Crystal record: HfIrIn5 (P4/mmm)

This crystal was modelled from HfIrGa5 (P4/mmm) by replacing Ga by In.

Method
Structure relaxed by r2SCAN in our DFT code. Relaxed separately: PBEsol (our DFT code) and the machine-learned potential PET-MAD-S 1.6.

Computing times, on virtual CPUs of a shared AMD EPYC server
Method | k-points | One run
r2SCAN (our DFT code) | 8×8×5 | 55 s on 1 CPU
r2SCAN (VASP) | 8×8×5 | not given
PBEsol (our DFT code) | 8×8×5 | 41 s on 1 CPU
MS-PBEl (VASP) | 8×8×5 | not given
r2SCAN+D3(BJ)+SOC (our DFT code) | 8×8×5 | 48 s on 2 CPUs
HSE06 (our DFT code) | 7×7×4 | 51 s on 4 CPUs
PET-MAD-S 1.6 | n/a | under 1 s on 1 CPU
One run is the wall time to compute the 7-atom cell from scratch, at fixed geometry with those k-points, plus any analysis of its bands, orbitals and charges, which differs between methods.

The density of states is a broadened average over interpolated bands, and can be 20% or more from the value at the Fermi level itself.

Structure
The crystal is tetragonal (P4/mmm). Its primitive cell in POSCAR format:
HfIrIn5
1.0
4.5828 0 0
0 4.5828 0
0 0 7.234
In Hf Ir
5 1 1
Direct
0.5 0.5 0
0 0.5 0.2927
0 0.5 0.7073
0.5 0 0.2927
0.5 0 0.7073
0 0 0
0 0 0.5

Properties
Property | Method and value
Formation energy (eV/atom) | r2SCAN gives −0.211, PBEsol gives −0.147, PET-MAD-S 1.6 gives −0.240
Volume per atom (Å³) | r2SCAN gives 21.70, PBEsol gives 21.32, PET-MAD-S 1.6 gives 21.68
Bulk modulus (GPa) | PBEsol gives 98, PET-MAD-S 1.6 gives 88
Density of states at E_F (states/eV per atom) | r2SCAN gives 0.41, PBEsol gives 0.45
Shear modulus (GPa) | PBEsol gives 33, PET-MAD-S 1.6 gives 29
Debye temperature from elasticity (K) | PBEsol gives 214, PET-MAD-S 1.6 gives 203
Highest phonon at Γ (cm⁻¹) | PBEsol gives 188, PET-MAD-S 1.6 gives 182

It has no band gap in r2SCAN. It has none in HSE06 either.

Stability
At 0 K, PBEsol finds no imaginary vibration at the zone centre.